Tetragonal Sn2InTaO6 from first principles

This crystal was built from Pb2InTaO6 (P4/mmm; itself made from PbTiO3 by substitution) by replacing Pb by Sn.

How was it computed?
Structure relaxed by PBE in our DFT code. Also run on that structure: the hybrid HSE06@PBE (GPAW). Relaxed separately: the machine-learned potential MACE-MPA-0.

Computing times, on virtual CPUs of a shared Intel Xeon (Granite Rapids) server
Method | k-points | One run
PBE (our DFT code) | 7×7×3 | 7.9 s on 1 CPU
r2SCAN+rVV10 (our DFT code) | 7×7×3 | 36 s on 1 CPU
HSE06@PBE (GPAW) | 4×4×2 | not given
MACE-MPA-0 | n/a | under 1 s on 1 CPU
One run is the wall time to compute the 10-atom cell from scratch, at fixed geometry with those k-points, plus any analysis of its bands, orbitals and charges, which differs between methods.

A machine-learned potential finds that this structure, once disturbed, distorts and gains at least 149 meV per atom.

What does the calculation predict?
Band gap (eV): PBE gives 1.59, HSE06@PBE gives 2.73
Formation energy (eV/atom): PBE gives −1.655, MACE-MPA-0 gives −1.833
Volume per atom (Å³): PBE gives 14.04, MACE-MPA-0 gives 14.13
Harmonic-mean electron mass (m_e): PBE gives 0.258
Highest TO phonon at Γ (cm⁻¹): PBE gives 739, MACE-MPA-0 gives 714

In PBE the gap is indirect; the valence edge is mainly O p; the conduction edge is mainly Sn p.

What is known of its stability?
At 0 K, PBE finds it unstable, with imaginary vibration at the zone centre (down to 214i cm⁻¹).

Where are the atoms?
data_Sn2InTaO6
_symmetry_space_group_name_H-M 'P4/mmm'
_symmetry_Int_Tables_number 123
_cell_length_a 4.106
_cell_length_b 4.106
_cell_length_c 8.328
_cell_angle_alpha 90
_cell_angle_beta 90
_cell_angle_gamma 90
loop_
_atom_site_label
_atom_site_fract_x
_atom_site_fract_y
_atom_site_fract_z
O1 0 0.5 0
O2 0.5 0.5 0.2644
O3 0 0.5 0.5
In1 0.5 0.5 0
Ta1 0.5 0.5 0.5
Sn1 0 0 0.2186

Ta has 6 O at 1.96 to 2.05 Å; In has 6 O at 2.05 to 2.20 Å.